Pd3Ge4 (R-3m)

The starting structure is a calculated one from the Alexandria database (agm002278593).

How was it computed?
The geometry is from r2SCAN (our DFT code, 500 eV cutoff) under symmetry constraints. Values from PBEsol (our DFT code) and the machine-learned potential MACE-MPA-0 follow a separate relaxation.

Computing times, on virtual CPUs of a shared AMD EPYC server
Method | k-points | One run
r2SCAN (our DFT code) | 10×10×10 | 94 s on 1 CPU
r2SCAN (VASP) | 10×10×10 | not given
PBEsol (our DFT code) | 10×10×10 | 62 s on 1 CPU
r2SCAN (our DFT code, second run) | 10×10×10 | 69 s on 1 CPU
HSE06 (our DFT code) | 10×10×10 | 66 s on 16 CPUs
MACE-MPA-0 | n/a | under 1 s on 1 CPU
One run is the wall time to compute the 7-atom cell from scratch, at fixed geometry with those k-points, plus any analysis of its bands, orbitals and charges, which differs between methods.

The density of states is a broadened average over interpolated bands, and can be 20% or more from the value at the Fermi level itself.

Where are the atoms?
The crystal is trigonal (R-3m). Its primitive cell in fractional coordinates:
a, b, c = 3.938, 3.938, 9.347 Å; α, β, γ = 102.16°, 102.16°, 60°
Ge 0.1948 0.1948 0.5845
Ge 0.8052 0.8052 0.4155
Ge 0.3804 0.3804 0.1411
Ge 0.6196 0.6196 0.8589
Pd 0 0 0
Pd 0.0989 0.0989 0.2967
Pd 0.9011 0.9011 0.7033

What does the calculation predict?
Property | Method and value
Formation energy (eV/atom) | r2SCAN gives −0.237, PBEsol gives −0.331, MACE-MPA-0 gives −0.291
Volume per atom (Å³) | r2SCAN gives 17.39, PBEsol gives 17.14, MACE-MPA-0 gives 17.82
Bulk modulus (GPa) | PBEsol gives 126, MACE-MPA-0 gives 101
Density of states at E_F (states/eV per atom) | r2SCAN gives 0.37, PBEsol gives 0.38
Shear modulus (GPa) | PBEsol gives 30, MACE-MPA-0 gives 17
Debye temperature from elasticity (K) | PBEsol gives 245, MACE-MPA-0 gives 187
Highest phonon at Γ (cm⁻¹) | PBEsol gives 235, MACE-MPA-0 gives 201

It has no band gap in r2SCAN, and the states at the Fermi level are mainly Ge p and Pd d. It has none in HSE06 either.

What is known of its stability?
At 0 K, PBEsol finds no imaginary vibration at the zone centre.